Relaxed structures: Pt2CuAl

The amount of In in Pt2CuAl was varied, by putting it in place of one Cu atom in cells of 48, 32 and 16 atoms. In each cell the atoms and the lattice relaxed.

Pt2CuAl (P4/mmm), relaxed in SOGGA (VASP):
{"group": "P4/mmm", "cell": {"a": 3.926, "c": 3.498}, "sites": [["Al", "1c", 0.5, 0.5, 0], ["Cu", "1a", 0, 0, 0], ["Pt", "2e", 0, 0.5, 0.5]]}

Pt2CuAl (P4/mmm), relaxed in SCAN (VASP):
{"group": "P4/mmm", "cell": {"a": 3.901, "c": 3.5}, "sites": [["Al", "1c", 0.5, 0.5, 0], ["Cu", "1a", 0, 0, 0], ["Pt", "2e", 0, 0.5, 0.5]]}

In substituting for Cu in Pt2CuAl (P4/mmm), 8.33% In, relaxed in r2SCAN (our DFT code):
{"group": "I4/mmm", "cell": {"a": 7.964, "c": 21.105}, "sites": [["Al", "8h", 0.2385, 0.2385, 0.5], ["Al", "16m", 0.2495, 0.2495, 0.1678], ["Cu", "2b", 0, 0, 0.5], ["Cu", "4c", 0, 0.5, 0], ["Cu", "4e", 0, 0, 0.167], ["Cu", "4e", 0, 0, 0.3329], ["Cu", "8g", 0, 0.5, 0.1682], ["In", "2a", 0, 0, 0], ["Pt", "16n", 0, 0.2494, 0.2501], ["Pt", "16n", 0, 0.2499, 0.4153], ["Pt", "16n", 0, 0.2546, 0.0851]]}

In substituting for Cu in Pt2CuAl (P4/mmm), 8.33% In, relaxed in PBEsol (our DFT code):
{"group": "I4/mmm", "cell": {"a": 7.914, "c": 21.153}, "sites": [["Al", "8h", 0.2386, 0.2386, 0.5], ["Al", "16m", 0.2495, 0.2495, 0.1677], ["Cu", "2b", 0, 0, 0.5], ["Cu", "4c", 0, 0.5, 0], ["Cu", "4e", 0, 0, 0.167], ["Cu", "4e", 0, 0, 0.3328], ["Cu", "8g", 0, 0.5, 0.1682], ["In", "2a", 0, 0, 0], ["Pt", "16n", 0, 0.2494, 0.2501], ["Pt", "16n", 0, 0.2499, 0.4153], ["Pt", "16n", 0, 0.2546, 0.085]]}

In substituting for Cu in Pt2CuAl (P4/mmm), 8.33% In, relaxed in SOGGA (VASP):
{"group": "I4/mmm", "cell": {"a": 7.883, "c": 21.107}, "sites": [["Al", "8h", 0.2391, 0.2391, 0.5], ["Al", "16m", 0.2496, 0.2496, 0.1677], ["Cu", "2b", 0, 0, 0.5], ["Cu", "4c", 0, 0.5, 0], ["Cu", "4e", 0, 0, 0.1669], ["Cu", "4e", 0, 0, 0.3328], ["Cu", "8g", 0, 0.5, 0.1682], ["In", "2a", 0, 0, 0], ["Pt", "16n", 0, 0.2494, 0.25], ["Pt", "16n", 0, 0.2498, 0.4153], ["Pt", "16n", 0, 0.2546, 0.085]]}

In substituting for Cu in Pt2CuAl (P4/mmm), 12.5% In, relaxed in r2SCAN (our DFT code):
{"group": "I4/mmm", "cell": {"a": 7.972, "c": 14.146}, "sites": [["Al", "8f", 0.25, 0.25, 0.25], ["Al", "8h", 0.2386, 0.2386, 0.5], ["Cu", "2b", 0, 0, 0.5], ["Cu", "4c", 0, 0.5, 0], ["Cu", "4d", 0, 0.5, 0.25], ["Cu", "4e", 0, 0, 0.2494], ["In", "2a", 0, 0, 0], ["Pt", "16n", 0, 0.2495, 0.3736], ["Pt", "16n", 0, 0.2544, 0.1271]]}

In substituting for Cu in Pt2CuAl (P4/mmm), 12.5% In, relaxed in PBEsol (our DFT code):
{"group": "I4/mmm", "cell": {"a": 7.919, "c": 14.183}, "sites": [["Al", "8f", 0.25, 0.25, 0.25], ["Al", "8h", 0.2387, 0.2387, 0.5], ["Cu", "2b", 0, 0, 0.5], ["Cu", "4c", 0, 0.5, 0], ["Cu", "4d", 0, 0.5, 0.25], ["Cu", "4e", 0, 0, 0.2494], ["In", "2a", 0, 0, 0], ["Pt", "16n", 0, 0.2495, 0.3736], ["Pt", "16n", 0, 0.2544, 0.1269]]}

In substituting for Cu in Pt2CuAl (P4/mmm), 12.5% In, relaxed in SOGGA (VASP):
{"group": "I4/mmm", "cell": {"a": 7.889, "c": 14.154}, "sites": [["Al", "8f", 0.25, 0.25, 0.25], ["Al", "8h", 0.2391, 0.2391, 0.5], ["Cu", "2b", 0, 0, 0.5], ["Cu", "4c", 0, 0.5, 0], ["Cu", "4d", 0, 0.5, 0.25], ["Cu", "4e", 0, 0, 0.2493], ["In", "2a", 0, 0, 0], ["Pt", "16n", 0, 0.2494, 0.3735], ["Pt", "16n", 0, 0.2544, 0.1269]]}

In substituting for Cu in Pt2CuAl (P4/mmm), 25% In, relaxed in r2SCAN (our DFT code):
{"group": "I4/mmm", "cell": {"a": 8.002, "c": 7.172}, "sites": [["Al", "8h", 0.2378, 0.2378, 0.5], ["Cu", "2b", 0, 0, 0.5], ["Cu", "4c", 0, 0.5, 0], ["In", "2a", 0, 0, 0], ["Pt", "16n", 0, 0.2542, 0.2513]]}

In substituting for Cu in Pt2CuAl (P4/mmm), 25% In, relaxed in PBEsol (our DFT code):
{"group": "I4/mmm", "cell": {"a": 7.956, "c": 7.177}, "sites": [["Al", "8h", 0.2379, 0.2379, 0.5], ["Cu", "2b", 0, 0, 0.5], ["Cu", "4c", 0, 0.5, 0], ["In", "2a", 0, 0, 0], ["Pt", "16n", 0, 0.2542, 0.251]]}

In substituting for Cu in Pt2CuAl (P4/mmm), 25% In, relaxed in SOGGA (VASP):
{"group": "I4/mmm", "cell": {"a": 7.925, "c": 7.16}, "sites": [["Al", "8h", 0.2386, 0.2386, 0.5], ["Cu", "2b", 0, 0, 0.5], ["Cu", "4c", 0, 0.5, 0], ["In", "2a", 0, 0, 0], ["Pt", "16n", 0, 0.2542, 0.251]]}

In substituting for Cu in Pt2CuAl (P4/mmm), 25% In, relaxed in LDA (Quantum ESPRESSO):
{"group": "I4/mmm", "cell": {"a": 7.892, "c": 7.116}, "sites": [["Al", "8h", 0.2378, 0.2378, 0.5], ["Cu", "2b", 0, 0, 0.5], ["Cu", "4c", 0, 0.5, 0], ["In", "2a", 0, 0, 0], ["Pt", "16n", 0, 0.2541, 0.2508]]}

In substituting for Cu in Pt2CuAl (P4/mmm), 25% In, relaxed in SCAN (VASP):
{"group": "I4/mmm", "cell": {"a": 7.876, "c": 7.17}, "sites": [["Al", "8h", 0.2385, 0.2385, 0.5], ["Cu", "2b", 0, 0, 0.5], ["Cu", "4c", 0, 0.5, 0], ["In", "2a", 0, 0, 0], ["Pt", "16n", 0, 0.2544, 0.2513]]}

In substituting for Cu in Pt2CuAl (P4/mmm), 25% In, relaxed in HSE06 (our DFT code):
{"group": "I4/mmm", "cell": {"a": 8.014, "c": 7.154}, "sites": [["Al", "8h", 0.2374, 0.2374, 0.5], ["Cu", "2b", 0, 0, 0.5], ["Cu", "4c", 0, 0.5, 0], ["In", "2a", 0, 0, 0], ["Pt", "16n", 0, 0.2538, 0.2507]]}
